Relaxed structures: C3Cl3N3

Hydrostatic pressure was applied to C3Cl3N3. The atoms and the lattice relaxed at each pressure.

C3Cl3N3 (C2/c), relaxed in HSE06+D3 (VASP):
{"group": "C2/c", "cell": {"a": 13.004, "b": 7.476, "c": 7.765, "beta": 119.88}, "sites": [["C", "4e", 0, 0.1522, 0.75], ["C", "8f", 0.0882, 0.4093, 0.7596], ["Cl", "4e", 0, 0.0743, 0.25], ["Cl", "8f", 0.2043, 0.4768, 0.2719], ["N", "4e", 0, 0.494, 0.25], ["N", "8f", 0.0936, 0.2325, 0.7597]]}

C3Cl3N3 (C2/c), relaxed in r2SCAN+D3(BJ) (our DFT code):
{"group": "C2/c", "cell": {"a": 12.837, "b": 7.413, "c": 7.422, "beta": 119.86}, "sites": [["C", "4e", 0, 0.1524, 0.25], ["C", "8f", 0.0895, 0.4114, 0.2609], ["Cl", "4e", 0, 0.078, 0.75], ["Cl", "8f", 0.2083, 0.4726, 0.775], ["N", "4e", 0, 0.4903, 0.75], ["N", "8f", 0.0954, 0.2328, 0.261]]}

C3Cl3N3 (C2/c), relaxed in r2SCAN+D4 (our DFT code):
{"group": "C2/c", "cell": {"a": 12.851, "b": 7.418, "c": 7.435, "beta": 119.79}, "sites": [["C", "4e", 0, 0.1546, 0.75], ["C", "8f", 0.0892, 0.4132, 0.7607], ["Cl", "4e", 0, 0.0756, 0.25], ["Cl", "8f", 0.208, 0.4709, 0.2747], ["N", "4e", 0, 0.4885, 0.25], ["N", "8f", 0.0952, 0.2349, 0.7607]]}

C3Cl3N3 (C2/c), at 2 GPa, relaxed in HSE06+D3 (VASP):
{"group": "C2/c", "cell": {"a": 12.635, "b": 7.227, "c": 7.176, "beta": 120.5}, "sites": [["C", "4e", 0, 0.1573, 0.75], ["C", "8f", 0.0919, 0.4229, 0.7645], ["Cl", "4e", 0, 0.0762, 0.25], ["Cl", "8f", 0.2124, 0.459, 0.2839], ["N", "4e", 0, 0.4774, 0.25], ["N", "8f", 0.0971, 0.2403, 0.7635]]}

C3Cl3N3 (C2/c), at 2 GPa, relaxed in rVV10 (our DFT code):
{"group": "C2/c", "cell": {"a": 12.551, "b": 7.195, "c": 6.964, "beta": 120.4}, "sites": [["C", "4e", 0, 0.1548, 0.75], ["C", "8f", 0.0934, 0.4235, 0.7659], ["Cl", "4e", 0, 0.084, 0.25], ["Cl", "8f", 0.217, 0.4555, 0.2868], ["N", "4e", 0, 0.475, 0.25], ["N", "8f", 0.099, 0.2384, 0.7645]]}

C3Cl3N3 (C2/c), at 2 GPa, relaxed in r2SCAN+D3(BJ) (our DFT code):
{"group": "C2/c", "cell": {"a": 12.562, "b": 7.207, "c": 6.977, "beta": 120.43}, "sites": [["C", "4e", 0, 0.1565, 0.75], ["C", "8f", 0.0924, 0.4226, 0.7653], ["Cl", "4e", 0, 0.0796, 0.25], ["Cl", "8f", 0.2147, 0.4579, 0.2859], ["N", "4e", 0, 0.4767, 0.25], ["N", "8f", 0.0982, 0.2392, 0.7645]]}

C3Cl3N3 (C2/c), at 2 GPa, relaxed in r2SCAN+D4 (our DFT code):
{"group": "C2/c", "cell": {"a": 12.564, "b": 7.208, "c": 6.982, "beta": 120.41}, "sites": [["C", "4e", 0, 0.157, 0.75], ["C", "8f", 0.0923, 0.4227, 0.7652], ["Cl", "4e", 0, 0.0791, 0.25], ["Cl", "8f", 0.2145, 0.4578, 0.2856], ["N", "4e", 0, 0.4766, 0.25], ["N", "8f", 0.0981, 0.2395, 0.7644]]}

C3Cl3N3 (C2/c), at 4 GPa, relaxed in HSE06+D3 (VASP):
{"group": "C2/c", "cell": {"a": 12.43, "b": 7.107, "c": 6.86, "beta": 120.41}, "sites": [["C", "4e", 0, 0.1574, 0.75], ["C", "8f", 0.0939, 0.4271, 0.7677], ["Cl", "4e", 0, 0.0794, 0.25], ["Cl", "8f", 0.2166, 0.4527, 0.291], ["N", "4e", 0, 0.4718, 0.25], ["N", "8f", 0.0991, 0.2417, 0.7662]]}

C3Cl3N3 (C2/c), at 4 GPa, relaxed in rVV10 (our DFT code):
{"group": "C2/c", "cell": {"a": 12.407, "b": 7.099, "c": 6.732, "beta": 120.44}, "sites": [["C", "4e", 0, 0.1556, 0.75], ["C", "8f", 0.095, 0.4275, 0.7688], ["Cl", "4e", 0, 0.0858, 0.25], ["Cl", "8f", 0.2201, 0.4497, 0.2931], ["N", "4e", 0, 0.47, 0.25], ["N", "8f", 0.1005, 0.2402, 0.7671]]}

C3Cl3N3 (C2/c), at 4 GPa, relaxed in r2SCAN+D3(BJ) (our DFT code):
{"group": "C2/c", "cell": {"a": 12.399, "b": 7.098, "c": 6.735, "beta": 120.53}, "sites": [["C", "4e", 0, 0.1568, 0.75], ["C", "8f", 0.0942, 0.4267, 0.7681], ["Cl", "4e", 0, 0.0822, 0.25], ["Cl", "8f", 0.2182, 0.4518, 0.2921], ["N", "4e", 0, 0.4715, 0.25], ["N", "8f", 0.0998, 0.2408, 0.767]]}

C3Cl3N3 (C2/c), at 4 GPa, relaxed in r2SCAN+D4 (our DFT code):
{"group": "C2/c", "cell": {"a": 12.397, "b": 7.097, "c": 6.74, "beta": 120.53}, "sites": [["C", "4e", 0, 0.1571, 0.75], ["C", "8f", 0.094, 0.4265, 0.7679], ["Cl", "4e", 0, 0.082, 0.25], ["Cl", "8f", 0.218, 0.452, 0.2916], ["N", "4e", 0, 0.4715, 0.25], ["N", "8f", 0.0998, 0.2408, 0.7668]]}

C3Cl3N3 (C2/c), at 8 GPa, relaxed in HSE06+D3 (VASP):
{"group": "C2/c", "cell": {"a": 12.18, "b": 6.962, "c": 6.496, "beta": 120.31}, "sites": [["C", "4e", 0, 0.1568, 0.75], ["C", "8f", 0.0966, 0.4315, 0.7721], ["Cl", "4e", 0, 0.0838, 0.25], ["Cl", "8f", 0.2216, 0.4457, 0.2999], ["N", "4e", 0, 0.4659, 0.25], ["N", "8f", 0.1017, 0.2426, 0.7705]]}

C3Cl3N3 (C2/c), at 8 GPa, relaxed in rVV10 (our DFT code):
{"group": "C2/c", "cell": {"a": 12.199, "b": 6.973, "c": 6.431, "beta": 120.31}, "sites": [["C", "4e", 0, 0.1552, 0.75], ["C", "8f", 0.0973, 0.4312, 0.7732], ["Cl", "4e", 0, 0.0895, 0.25], ["Cl", "8f", 0.2242, 0.4437, 0.3015], ["N", "4e", 0, 0.4651, 0.25], ["N", "8f", 0.1029, 0.241, 0.7719]]}

C3Cl3N3 (C2/c), at 8 GPa, relaxed in r2SCAN+D3(BJ) (our DFT code):
{"group": "C2/c", "cell": {"a": 12.172, "b": 6.962, "c": 6.43, "beta": 120.44}, "sites": [["C", "4e", 0, 0.1558, 0.75], ["C", "8f", 0.0966, 0.4302, 0.7723], ["Cl", "4e", 0, 0.0869, 0.25], ["Cl", "8f", 0.2226, 0.4458, 0.3002], ["N", "4e", 0, 0.4666, 0.25], ["N", "8f", 0.1024, 0.2411, 0.7716]]}

C3Cl3N3 (C2/c), at 8 GPa, relaxed in r2SCAN+D4 (our DFT code):
{"group": "C2/c", "cell": {"a": 12.17, "b": 6.959, "c": 6.433, "beta": 120.5}, "sites": [["C", "4e", 0, 0.1561, 0.75], ["C", "8f", 0.0964, 0.4301, 0.772], ["Cl", "4e", 0, 0.0867, 0.25], ["Cl", "8f", 0.2224, 0.4459, 0.2995], ["N", "4e", 0, 0.4665, 0.25], ["N", "8f", 0.1023, 0.2411, 0.7711]]}
